Orthorhombic BaTi2V2O9 from first principles

The starting structure is that of BaTi4O9 (Pmmn), with the Ti on one of its sites replaced by V.

Method
VASP relaxed the atoms and the lattice in PBE+U, with PBE PAW potentials (O, Ti_pv, V_pv, Ba_sv_GW), a 520 eV cutoff, Gaussian smearing of 0.05 eV, U = 3.25 eV on V d and 6×2×4 k-points along the computed cell's own vectors. r2SCAN was run once at that geometry, with no U, from the same starting spins. The spins are collinear and spin–orbit coupling is left out, so no moment has an orbital part. An atom's moment is the part within a sphere round it, so the atoms' moments needn't add up to the cell's. In a test, such moments on V to Ni lay typically 0.2 to 0.4 μB from measured ordered moments. In a test, a search of spin orders like the one below ended with antiparallel spins for three in four known antiferromagnets, and with parallel ones for seven in eight ferromagnets.

Computing times, on virtual CPUs of a shared server
Method | k-points | Work | Runs | Total CPU time
PBE+U (VASP) | 6×2×4 | 1 cell of 28 atoms, relaxed | 8 | 11 h
r2SCAN (VASP) | 6×2×4 | 1 cell of 28 atoms, fixed geometry | 1 | 3.1 h
A total includes any relaxation, mostly from another method's geometry, and further runs for band edges, spin states, other properties or references, whose cells and meshes can differ.

The PBE+U formation energy is against the pure elements, each relaxed by the same method but with no U on V. It includes the fitted corrections of Wang et al. (2021) that the Materials Project uses: −0.687 eV for each O and −1.700 eV for each V. In a test on known compounds, such values lay typically 0.05 eV per atom from measured enthalpies, and over 0.18 in one case of ten. It doesn't show whether the crystal is stable against other compounds.

Structure
The crystal is orthorhombic (Pmmn). Its 28-atom cell in POSCAR format:
BaTi2V2O9
1.0
3.8166 0 0
0 14.6122 0
0 0 6.3766
O Ti V Ba
18 4 4 2
Direct
0.5 0.5 0.685
0 0 0.315
0.5 0.348 0.4385
0 0.152 0.5615
0.5 0.652 0.4385
0 0.848 0.5615
0.5 0.3996 0.0428
0 0.1004 0.9572
0.5 0.6004 0.0428
0 0.8996 0.9572
0 0.2597 0.1548
0.5 0.2403 0.8452
0 0.7403 0.1548
0.5 0.7597 0.8452
0 0.3513 0.7408
0.5 0.1487 0.2592
0 0.6487 0.7408
0.5 0.8513 0.2592
0.5 0.2875 0.1967
0 0.2125 0.8033
0.5 0.7125 0.1967
0 0.7875 0.8033
0.5 0.3782 0.7426
0 0.1218 0.2574
0.5 0.6218 0.7426
0 0.8782 0.2574
0 0.5 0.2549
0.5 0 0.7451

Spin moments in μB, in the same order of atoms:
PBE+U: −0.24 −0.24 −0.01 −0.01 −0.01 −0.01 −0.02 −0.02 −0.02 −0.02 −0.01 −0.01 −0.01 −0.01 −0.04 −0.04 −0.04 −0.04 0.03 0.03 0.03 0.03 1.14 1.14 1.14 1.14 0.00 0.00
r2SCAN: −0.19 −0.19 −0.01 −0.01 −0.01 −0.01 −0.01 −0.01 −0.01 −0.01 0.00 0.00 0.00 0.00 −0.04 −0.04 −0.04 −0.04 0.04 0.04 0.04 0.04 1.06 1.06 1.06 1.06 0.00 0.00

Results
Net spin moment of the 28-atom cell: PBE+U gives 4.00 μB, r2SCAN gives 4.00 μB
Formation energy: PBE+U gives −3.047 eV/atom
Volume: PBE+U gives 12.70 Å³ per atom

In PBE+U the state given has parallel spins, and a gap at the computed k-points. Its spins started with sizes of 0.6 μB on Ti and 3 μB on V. The crystal was first relaxed from a start with parallel spins, and two other patterns of signs were then tried at that geometry. The first state is the one given. The nearest other had antiparallel spins that cancel, and lay within 1 meV per atom of V of it, above or below. So small a difference leaves the true order open. The relaxation kept the symmetry of the atoms and their starting spins. Any distortions of under 0.02 Å were then averaged out.